Relaxed structures: ZrTi3Au4

One point defect at a time was put into ZrTi3Au4: Ti vacancy (next to 6 Au, 6 Ti and 2 Zr); Zr vacancy; O interstitial. The perfect cell has 32 atoms. Its lattice was held, and the atoms relaxed.

A neutral Ti vacancy (next to 6 Au, 6 Ti and 2 Zr) in ZrTi3Au4 (P4mm), 32-atom cell, relaxed in r2SCAN:
{"group": "Imm2", "cell": {"a": 9.581, "b": 9.581, "c": 12.299}, "sites": [["Au", "2a", 0, 0, 0.3808], ["Au", "2a", 0, 0, 0.885], ["Au", "2b", 0, 0.5, 0.3855], ["Au", "2b", 0, 0.5, 0.8873], ["Au", "4c", 0.2268, 0.5, 0.2304], ["Au", "4c", 0.2484, 0.5, 0.7536], ["Au", "4d", 0, 0.25, 0.751], ["Au", "4d", 0, 0.2633, 0.2397], ["Au", "8e", 0.2495, 0.244, 0.883], ["Ti", "2a", 0, 0, 0.1435], ["Ti", "2a", 0, 0, 0.6436], ["Ti", "2b", 0, 0.5, 0.6401], ["Ti", "4c", 0.2469, 0, 0.5022], ["Ti", "4c", 0.2492, 0, 0.0027], ["Ti", "8e", 0.2441, 0.2573, 0.6423], ["Zr", "4d", 0, 0.249, 0.4976], ["Zr", "4d", 0, 0.2554, 0.0043]]}

A neutral Ti vacancy (next to 6 Au, 6 Ti and 2 Zr) in ZrTi3Au4 (P4mm), 32-atom cell, relaxed in PBEsol:
{"group": "Imm2", "cell": {"a": 9.512, "b": 9.512, "c": 12.162}, "sites": [["Au", "2a", 0, 0, 0.3804], ["Au", "2a", 0, 0, 0.8845], ["Au", "2b", 0, 0.5, 0.3862], ["Au", "2b", 0, 0.5, 0.8856], ["Au", "4c", 0.2282, 0.5, 0.2325], ["Au", "4c", 0.2488, 0.5, 0.753], ["Au", "4d", 0, 0.25, 0.7511], ["Au", "4d", 0, 0.2628, 0.2411], ["Au", "8e", 0.2493, 0.2447, 0.8827], ["Ti", "2a", 0, 0, 0.1428], ["Ti", "2a", 0, 0, 0.6433], ["Ti", "2b", 0, 0.5, 0.6395], ["Ti", "4c", 0.2472, 0, 0.5018], ["Ti", "4c", 0.2489, 0, 0.0022], ["Ti", "8e", 0.2445, 0.2565, 0.6418], ["Zr", "4d", 0, 0.2487, 0.4981], ["Zr", "4d", 0, 0.256, 0.005]]}

A neutral Zr vacancy in ZrTi3Au4 (P4mm), 32-atom cell, relaxed in r2SCAN:
{"group": "I4mm", "cell": {"a": 9.581, "c": 12.299}, "sites": [["Au", "2a", 0, 0, 0.2447], ["Au", "2a", 0, 0, 0.7387], ["Au", "4b", 0, 0.5, 0.2464], ["Au", "8c", 0.247, 0.247, 0.2486], ["Au", "8d", 0, 0.2224, 0.403], ["Au", "8d", 0, 0.2489, 0.8776], ["Ti", "8c", 0.2441, 0.2441, 0.999], ["Ti", "8d", 0, 0.2482, 0.6355], ["Ti", "8d", 0, 0.2506, 0.1397], ["Zr", "2a", 0, 0, 0.9966], ["Zr", "4b", 0, 0.5, 0.4923]]}

A neutral Zr vacancy in ZrTi3Au4 (P4mm), 32-atom cell, relaxed in PBEsol:
{"group": "I4mm", "cell": {"a": 9.512, "c": 12.162}, "sites": [["Au", "2a", 0, 0, 0.2444], ["Au", "2a", 0, 0, 0.7403], ["Au", "4b", 0, 0.5, 0.2474], ["Au", "8c", 0.2474, 0.2474, 0.249], ["Au", "8d", 0, 0.2238, 0.4008], ["Au", "8d", 0, 0.2488, 0.8781], ["Ti", "8c", 0.2446, 0.2446, 0.9991], ["Ti", "8d", 0, 0.2479, 0.6351], ["Ti", "8d", 0, 0.251, 0.1398], ["Zr", "2a", 0, 0, 0.9976], ["Zr", "4b", 0, 0.5, 0.4932]]}

A neutral O interstitial in ZrTi3Au4 (P4mm), 32-atom cell, relaxed in r2SCAN:
33
Lattice="-4.7904 -4.7904 6.1497 4.7904 4.7904 6.1497 -4.7904 4.7904 6.1497" pbc="T T T"
Au -2.374 0.055 4.631
Au -0.003 2.399 4.699
Zr -0.021 0.012 6.137
Ti -2.387 2.385 6.184
Ti 2.389 2.401 6.164
O -3.54 -1.25 7.047
Ti -4.808 -2.419 7.935
Ti -2.372 0.018 7.935
Ti -4.809 2.39 7.856
Ti 0.004 2.401 7.87
Ti -2.388 4.797 7.864
Ti 2.39 4.786 7.87
Au -2.423 2.415 9.189
Au 2.391 2.4 9.22
Au -4.784 4.761 9.185
Au -0.004 4.795 9.187
Au -4.849 0.059 9.257
Au -2.328 7.119 9.331
Au -2.399 0.003 10.849
Au -0.055 2.374 10.781
Au -7.205 -0.032 10.873
Au -4.759 2.415 10.873
Au -2.439 4.745 10.864
Au 0.045 7.229 10.864
Zr -0.035 4.825 12.218
Zr -4.786 -0.004 12.273
Zr -0.012 0.021 12.286
Ti -7.145 2.354 12.268
Ti -2.385 2.387 12.334
Ti -4.797 2.388 14.014
Ti -2.39 4.809 14.006
Au -2.415 2.423 15.338
Au -4.761 4.784 15.335

A neutral O interstitial in ZrTi3Au4 (P4mm), 32-atom cell, relaxed in PBEsol:
33
Lattice="-4.756 -4.756 6.0812 4.756 4.756 6.0812 -4.756 4.756 6.0812" pbc="T T T"
Au -2.36 0.05 4.578
Au -0.006 2.38 4.647
Zr -0.024 0.011 6.076
Ti -2.371 2.366 6.114
Ti 2.372 2.384 6.092
O -3.513 -1.243 6.967
Ti -4.774 -2.403 7.849
Ti -2.352 0.018 7.849
Ti -4.772 2.373 7.764
Ti 0.005 2.385 7.779
Ti -2.373 4.765 7.772
Ti 2.371 4.75 7.779
Au -2.401 2.4 9.088
Au 2.378 2.378 9.119
Au -4.753 4.724 9.089
Au -0.009 4.764 9.09
Au -4.811 0.055 9.156
Au -2.316 7.072 9.228
Au -7.152 -0.037 10.748
Au -2.38 0.006 10.728
Au -4.719 2.396 10.748
Au -0.05 2.36 10.659
Au -2.425 4.713 10.741
Au 0.043 7.181 10.741
Zr -4.752 -0.004 12.144
Ti -7.092 2.336 12.121
Zr -0.038 4.794 12.086
Zr -0.011 0.024 12.157
Ti -2.366 2.371 12.196
Ti -2.373 4.772 13.845
Ti -4.765 2.373 13.853
Au -2.4 2.401 15.169
Au -4.724 4.753 15.171
